Tetragonal CoNi3Ge2Si2 from first principles

The starting structure is that of NiSi (Pmmn), with 1/2 of the Si replaced by Ge and 1/4 of the Ni replaced by Co in one ordered arrangement.

Structure relaxed by PBEsol in the program GPAW. Relaxed separately: the machine-learned potential SevenNet-0.

Computing times, on virtual CPUs of a shared server
Method | k-points | One run
PBEsol (GPAW) | 9×9×9 | 98 s on 4 CPUs
SCAN (VASP) | 9×9×9 | not given
SevenNet-0 | n/a | under 1 s on 1 CPU
One run is the wall time to compute the 8-atom cell from scratch, at fixed geometry with those k-points, plus any analysis of its bands, orbitals and charges, which differs between methods.

The density of states is a broadened average over interpolated bands, and can be 20% or more from the value at the Fermi level itself. The properties listed below are for a state with no moment on Co or Ni. The k-mesh alone can make changes of about 3% in the density of states, so its trend here is hardly resolved.

The crystal is tetragonal (P4mm). Its primitive cell in extended XYZ format, in Å:
8
Lattice="0 3.173 -3.173 0 3.173 3.173 4.7608 0 0" pbc="T T T"
Si 0.791 3.173 0
Si 0.796 0 0
Co 3.149 0 0
Ni 1.613 1.587 1.587
Ni 3.098 3.173 0
Ni 1.613 1.587 -1.587
Ge 3.991 1.587 1.587
Ge 3.991 1.587 -1.587

At 0 K, SevenNet-0 finds it unstable, with imaginary vibration at the zone centre (down to 35i cm⁻¹).

Property | PBEsol | SevenNet-0
Formation energy (eV/atom) | −0.386 | −0.324
Volume per atom (Å³) | 11.98 | 12.39
Density of states at E_F (states/eV per atom) | 0.22 | n/a

It has no band gap in PBEsol, and the states at the Fermi level are mainly Ni d and Co d.